Crystal record: Pb2PtMoH12 (C2/m)

Pb2PtMoH12 was built from Pb2PtMoF12 (C2/m; itself made from PbPtF6 by substitution) by replacing F by H.

Method
PBE: plane-wave DFT (VASP), gave the structure

Computing times, on virtual CPUs of a shared server
Method | k-points | One run
PBE (VASP) | 7×7×4 | 3.8 min on 8 CPUs
One run is the wall time to compute the 16-atom cell from scratch, at fixed geometry with those k-points, plus any analysis of its bands, orbitals and charges, which differs between methods.

An atom moved by 0.8 Å as the cell relaxed, so its bonds may not be those that it was built with. The cell's proportions changed by 58% as it relaxed. A machine-learned potential finds that this structure, once disturbed, distorts and gains at least 161 meV per atom. The density of states is a broadened average over interpolated bands, and can be 20% or more from the value at the Fermi level itself. The spins were started parallel, and another order may lie lower.

Structure
The crystal is monoclinic (C2/m). Its primitive cell in POSCAR format:
Pb2PtMoH12
1.0
2.8324 -3.5762 -0.7484
2.8324 3.5762 -0.7484
-3.8192 0 10.3748
H Mo Pt Pb
12 1 1 2
Direct
0.8677 0.8677 0.1163
0.8197 0.1775 0.4063
0.3535 0.9765 0.1387
0.3272 0.3272 0.5552
0.9765 0.3535 0.1387
0.1775 0.8197 0.4063
0.6728 0.6728 0.4448
0.6465 0.0235 0.8613
0.1803 0.8225 0.5937
0.1323 0.1323 0.8837
0.8225 0.1803 0.5937
0.0235 0.6465 0.8613
0 0 0
0 0 0.5
0.6123 0.6123 0.1921
0.3877 0.3877 0.8079

Stability
In PBE it is unstable against its elements.

Properties
Formation energy (eV/atom): PBE gives 0.325
Spin moment per atom (μB): PBE gives 0.14
Volume per atom (Å³): PBE gives 11.86
Density of states within 0.4 eV of E_F (states/eV per atom): PBE gives 0.10

It has no band gap in PBE.